Monoclinic Sn2SF2 from first principles

This crystal was built from Sn2OF2 (C2/m) by replacing O by S.

Structure relaxed by rev-vdW-DF2 in the program VASP. Also run on that structure: the hybrid PBE0@PBE (GPAW) and r2SCAN (GPAW). Relaxed separately: LDA (GPAW).

Computing times, on virtual CPUs of a shared server
Method | k-points | One run
rev-vdW-DF2 (VASP) | 4×4×5 | not given
LDA (GPAW) | 4×4×5 | 3.3 min on 4 CPUs
r2SCAN (GPAW) | 4×4×5 | 21 min on 8 CPUs
PBE0@PBE (GPAW) | 2×2×3 | 2.4 min on 4 CPUs
One run is the wall time to compute the 10-atom cell from scratch, at fixed geometry with those k-points, plus any analysis of its bands, orbitals and charges, which differs between methods.

The PBE0@PBE k-mesh misses a band edge, which was reached by a step of 0.34 eV along the rev-vdW-DF2 bands. The formation energy's elemental references include the S8 molecule. In rev-vdW-DF2, the conduction edge lies off the points of symmetry and was only roughly located, which at times puts the electron mass 10% or more off.

Property | Method and value
Band gap (eV) | rev-vdW-DF2 gives 1.34, PBE0@PBE gives 2.64, r2SCAN gives 1.63, LDA gives 0.89
Formation energy (eV/atom) | rev-vdW-DF2 gives −1.609, LDA gives −1.623
Volume per atom (Å³) | rev-vdW-DF2 gives 20.51, LDA gives 18.13
Harmonic-mean electron mass (m_e) | rev-vdW-DF2 gives 0.429
Harmonic-mean hole mass (m_e) | rev-vdW-DF2 gives 0.66

In rev-vdW-DF2 the gap is indirect; the valence edge is mainly S p and Sn s; the conduction edge is mainly Sn p.

data_Sn2SF2
_symmetry_space_group_name_H-M 'C2/m'
_symmetry_Int_Tables_number 12
_cell_length_a 9.163
_cell_length_b 7.807
_cell_length_c 5.736
_cell_angle_alpha 90
_cell_angle_beta 90.94
_cell_angle_gamma 90
loop_
_atom_site_label
_atom_site_fract_x
_atom_site_fract_y
_atom_site_fract_z
S1 0.3155 0 0.6184
F1 0.3729 0.1939 0.1396
Sn1 0 0.2568 0.5
Sn2 0.2141 0 0.0431